Relaxed structures: La2PbHfO6

In La2PbHfO6 at 3 GPa, every La atom was replaced by Sc or Bi. Each began in the structure of La2PbHfO6, and the atoms and the lattice relaxed at 3 GPa within its symmetry.

La2PbHfO6 (R-3), at 3 GPa, relaxed in PBEsol (VASP):
{"group": "R-3", "cell": {"a": 6.104, "c": 14.32}, "sites": [["Hf", "3a", 0, 0, 0], ["La", "6c", 0, 0, 0.2275], ["O", "18f", 0.0118, 0.7367, 0.0873], ["Pb", "3b", 0, 0, 0.5]]}

La2PbHfO6 (R-3), at 3 GPa, relaxed in PBEsol+SOC (our DFT code):
{"group": "R-3", "cell": {"a": 6.11, "c": 14.354}, "sites": [["Hf", "3a", 0, 0, 0], ["La", "6c", 0, 0, 0.2272], ["O", "18f", 0.0116, 0.7364, 0.0875], ["Pb", "3b", 0, 0, 0.5]]}

La2PbHfO6 (R-3), at 3 GPa, relaxed in r2SCAN+SOC (our DFT code):
{"group": "R-3", "cell": {"a": 6.14, "c": 14.409}, "sites": [["Hf", "3a", 0, 0, 0], ["La", "6c", 0, 0, 0.229], ["O", "18f", 0.013, 0.7367, 0.0867], ["Pb", "3b", 0, 0, 0.5]]}

La2PbHfO6 (R-3), at 3 GPa, relaxed in PBE (CP2K):
{"group": "R-3", "cell": {"a": 6.165, "c": 14.548}, "sites": [["Hf", "3a", 0, 0, 0], ["La", "6c", 0, 0, 0.2274], ["O", "18f", 0.012, 0.7383, 0.0862], ["Pb", "3b", 0, 0, 0.5]]}

Sc2PbHfO6 (R-3), at 3 GPa, relaxed in PBEsol (VASP):
{"group": "R-3", "cell": {"a": 5.634, "c": 15.048}, "sites": [["Hf", "3a", 0, 0, 0], ["O", "18f", 0.0329, 0.4101, 0.5781], ["Pb", "3b", 0, 0, 0.5], ["Sc", "6c", 0, 0, 0.1968]]}

Sc2PbHfO6 (R-3), at 3 GPa, relaxed in PBEsol+SOC (our DFT code):
{"group": "R-3", "cell": {"a": 5.628, "c": 15.101}, "sites": [["Hf", "3a", 0, 0, 0], ["O", "18f", 0.0321, 0.4103, 0.5779], ["Pb", "3b", 0, 0, 0.5], ["Sc", "6c", 0, 0, 0.1962]]}

Sc2PbHfO6 (R-3), at 3 GPa, relaxed in r2SCAN+SOC (our DFT code):
{"group": "R-3", "cell": {"a": 5.653, "c": 15.137}, "sites": [["Hf", "3a", 0, 0, 0], ["O", "18f", 0.0323, 0.6216, 0.578], ["Pb", "3b", 0, 0, 0.5], ["Sc", "6c", 0, 0, 0.1967]]}

Sc2PbHfO6 (R-3), at 3 GPa, relaxed in PBE (CP2K):
{"group": "R-3", "cell": {"a": 5.684, "c": 15.121}, "sites": [["Hf", "3a", 0, 0, 0], ["O", "18f", 0.0335, 0.6214, 0.5786], ["Pb", "3b", 0, 0, 0.5], ["Sc", "6c", 0, 0, 0.1979]]}

Bi2PbHfO6 (R-3), at 3 GPa, relaxed in PBEsol (VASP):
{"group": "R-3", "cell": {"a": 6.167, "c": 14.132}, "sites": [["Bi", "6c", 0, 0, 0.2158], ["Hf", "3a", 0, 0, 0], ["O", "18f", 0.013, 0.7491, 0.0937], ["Pb", "3b", 0, 0, 0.5]]}

Bi2PbHfO6 (R-3), at 3 GPa, relaxed in PBEsol+SOC (our DFT code):
{"group": "R-3", "cell": {"a": 6.186, "c": 14.14}, "sites": [["Bi", "6c", 0, 0, 0.2152], ["Hf", "3a", 0, 0, 0], ["O", "18f", 0.0142, 0.7506, 0.0945], ["Pb", "3b", 0, 0, 0.5]]}

Bi2PbHfO6 (R-3), at 3 GPa, relaxed in r2SCAN+SOC (our DFT code):
{"group": "R-3", "cell": {"a": 6.226, "c": 14.139}, "sites": [["Bi", "6c", 0, 0, 0.2143], ["Hf", "3a", 0, 0, 0], ["O", "18f", 0.0154, 0.7539, 0.0955], ["Pb", "3b", 0, 0, 0.5]]}

Bi2PbHfO6 (R-3), at 3 GPa, relaxed in PBE (CP2K):
{"group": "R-3", "cell": {"a": 6.249, "c": 14.353}, "sites": [["Bi", "6c", 0, 0, 0.2155], ["Hf", "3a", 0, 0, 0], ["O", "18f", 0.0162, 0.7516, 0.0919], ["Pb", "3b", 0, 0, 0.5]]}
